Relaxed structures: HfTiN2Cl2

One point defect at a time was put into HfTiN2Cl2: N vacancy (site 1 of 2); Cl vacancy (next to 2 Ti); Ti vacancy. The perfect cell has 24 atoms. Its lattice was held, and the atoms relaxed.

A neutral N vacancy (site 1 of 2) in HfTiN2Cl2 (Pmm2), 24-atom cell, spin-polarized, relaxed in PBE+D3(BJ) (GPAW):
{"group": "Fmm2", "cell": {"a": 8.084, "b": 13.504, "c": 15.728}, "sites": [["Cl", "4a", 0, 0, 0.1655], ["Cl", "4a", 0, 0, 0.6645], ["Cl", "8c", 0, 0.2458, 0.1705], ["Cl", "16e", 0.2386, 0.1254, 0.3246], ["Hf", "8b", 0.25, 0.25, 0.4476], ["Hf", "8d", 0.2498, 0, 0.4467], ["N", "4a", 0, 0, 0.9722], ["N", "8c", 0, 0.2458, 0.9825], ["N", "16e", 0.2408, 0.1218, 0.5271], ["Ti", "8c", 0, 0.1215, 0.0494], ["Ti", "8c", 0, 0.1349, 0.5581]]}

A neutral Cl vacancy (next to 2 Ti) in HfTiN2Cl2 (Pmm2), 24-atom cell, spin-polarized, relaxed in PBE+D3(BJ) (GPAW):
{"group": "Fmm2", "cell": {"a": 8.084, "b": 13.504, "c": 15.728}, "sites": [["Cl", "4a", 0, 0, 0.667], ["Cl", "8c", 0, 0.2408, 0.1685], ["Cl", "16e", 0.2459, 0.1215, 0.8246], ["Hf", "8b", 0.25, 0.25, 0.4439], ["Hf", "8d", 0.2454, 0, 0.9518], ["N", "4a", 0, 0, 0.4801], ["N", "4a", 0, 0, 0.9953], ["N", "8c", 0, 0.2498, 0.4755], ["N", "16e", 0.2492, 0.128, 0.5288], ["Ti", "8c", 0, 0.1234, 0.5506], ["Ti", "8c", 0, 0.1363, 0.0483]]}
